Relaxed structures: Co2PdNi5

One point defect at a time was put into Co2PdNi5: Pd-on-Co antisite; Pd vacancy. The perfect cell has 32 atoms. Its lattice was held, and the atoms relaxed.

Co2PdNi5 (Pbam), spin-polarized, relaxed in PBEsol:
{"group": "Pbam", "cell": {"a": 5.008, "b": 9.984, "c": 3.519}, "sites": [["Co", "4g", 0.2404, 0.1294, 0], ["Ni", "2b", 0, 0, 0.5], ["Ni", "4g", 0.2433, 0.871, 0], ["Ni", "4h", 0.0007, 0.7534, 0.5], ["Pd", "2d", 0, 0.5, 0.5]]}

Co2PdNi5 (Pbam), spin-polarized, relaxed in r2SCAN:
{"group": "Pbam", "cell": {"a": 5.055, "b": 10.09, "c": 3.543}, "sites": [["Co", "4g", 0.2407, 0.1294, 0], ["Ni", "2b", 0, 0, 0.5], ["Ni", "4g", 0.2436, 0.8706, 0], ["Ni", "4h", 0.0013, 0.7541, 0.5], ["Pd", "2d", 0, 0.5, 0.5]]}

A neutral Pd-on-Co antisite in Co2PdNi5 (Pbam), 32-atom cell, spin-polarized, relaxed in PBEsol:
32
Lattice="-5.0078 0 -3.5185 5.0078 0 -3.5185 0 -9.984 0" pbc="T T T"
Pd -0.004 -4.982 -5.267
Ni 2.503 -4.981 -5.268
Ni 0.008 -2.471 -5.274
Ni -0.044 -7.49 -5.229
Ni 2.509 -7.428 -5.246
Ni -0.004 -0.032 -5.229
Pd 2.527 -0.035 -5.234
Pd -3.805 -8.691 -3.519
Ni -1.205 -8.718 -3.519
Co 1.204 -8.687 -3.519
Ni 3.729 -8.673 -3.519
Co -1.312 -6.292 -3.519
Ni 1.284 -6.266 -3.519
Co 3.716 -6.275 -3.519
Ni -3.715 -6.197 -3.519
Co -3.707 -3.706 -3.519
Ni -1.29 -3.704 -3.519
Co 1.306 -3.705 -3.519
Ni 3.731 -3.702 -3.519
Ni -3.767 -1.326 -3.519
Co -1.204 -1.295 -3.519
Ni 1.22 -1.317 -3.519
Co 3.833 -1.295 -3.519
Ni -0.044 -7.49 -1.808
Ni 2.509 -7.428 -1.791
Pd -0.004 -4.982 -1.77
Ni 2.503 -4.981 -1.769
Ni -2.497 -2.544 -1.754
Ni 0.008 -2.471 -1.763
Ni 2.511 -2.544 -1.764
Ni -0.004 -0.032 -1.808
Pd 2.527 -0.035 -1.803

A neutral Pd-on-Co antisite in Co2PdNi5 (Pbam), 32-atom cell, spin-polarized, relaxed in r2SCAN:
32
Lattice="-5.0549 0 -3.5427 5.0549 0 -3.5427 0 -10.0905 0" pbc="T T T"
Ni -0.049 -7.578 -5.259
Ni 2.529 -7.501 -5.279
Pd -0.003 -5.038 -5.305
Ni 2.531 -5.037 -5.31
Ni -2.512 -2.574 -5.319
Ni 0.009 -2.489 -5.313
Ni -0.004 -0.031 -5.256
Pd 2.552 -0.035 -5.266
Pd -3.846 -8.786 -3.543
Ni -1.218 -8.806 -3.543
Co 1.217 -8.777 -3.543
Ni 3.762 -8.754 -3.543
Co -1.329 -6.362 -3.543
Ni -3.748 -6.274 -3.543
Ni 1.294 -6.342 -3.543
Co 3.752 -6.337 -3.543
Co -3.744 -3.741 -3.543
Ni -1.306 -3.744 -3.543
Co 1.316 -3.746 -3.543
Ni 3.77 -3.738 -3.543
Ni -3.797 -1.34 -3.543
Co -1.221 -1.317 -3.543
Ni 1.231 -1.332 -3.543
Co 3.876 -1.307 -3.543
Ni -0.049 -7.578 -1.826
Ni 2.529 -7.501 -1.806
Pd -0.003 -5.038 -1.78
Ni 2.531 -5.037 -1.775
Ni -2.512 -2.574 -1.767
Ni 0.009 -2.489 -1.772
Ni -0.004 -0.031 -1.829
Pd 2.552 -0.035 -1.819

A neutral Pd vacancy in Co2PdNi5 (Pbam), 32-atom cell, spin-polarized, relaxed in PBEsol:
{"group": "C2/m", "cell": {"a": 10.016, "b": 7.037, "c": 9.984, "beta": 90.0}, "sites": [["Co", "8j", 0.1204, 0.2488, 0.1313], ["Co", "8j", 0.1251, 0.2407, 0.6237], ["Ni", "2a", 0, 0, 0], ["Ni", "2b", 0, 0.5, 0], ["Ni", "4i", 0.0003, 0, 0.2531], ["Ni", "4i", 0.0006, 0.5, 0.248], ["Ni", "4i", 0.2451, 0, 0.5004], ["Ni", "4i", 0.2469, 0.5, 0.7423], ["Ni", "4i", 0.2491, 0.5, 0.2554], ["Ni", "8j", 0.1214, 0.2488, 0.869], ["Ni", "8j", 0.1267, 0.244, 0.375], ["Pd", "2d", 0, 0.5, 0.5], ["Pd", "4i", 0.2497, 0.5, 0.9994]]}

A neutral Pd vacancy in Co2PdNi5 (Pbam), 32-atom cell, spin-polarized, relaxed in r2SCAN:
{"group": "C2/m", "cell": {"a": 10.11, "b": 7.085, "c": 10.09, "beta": 90.0}, "sites": [["Co", "8j", 0.1211, 0.2489, 0.1319], ["Co", "8j", 0.1243, 0.2395, 0.6231], ["Ni", "2a", 0, 0, 0], ["Ni", "2b", 0, 0.5, 0], ["Ni", "4i", 0.0003, 0.5, 0.2477], ["Ni", "4i", 0.0012, 0, 0.2527], ["Ni", "4i", 0.2456, 0, 0.4999], ["Ni", "4i", 0.2478, 0.5, 0.7416], ["Ni", "4i", 0.2495, 0.5, 0.2558], ["Ni", "8j", 0.1213, 0.2488, 0.8681], ["Ni", "8j", 0.1274, 0.2443, 0.3748], ["Pd", "2d", 0, 0.5, 0.5], ["Pd", "4i", 0.2495, 0.5, 0.9992]]}
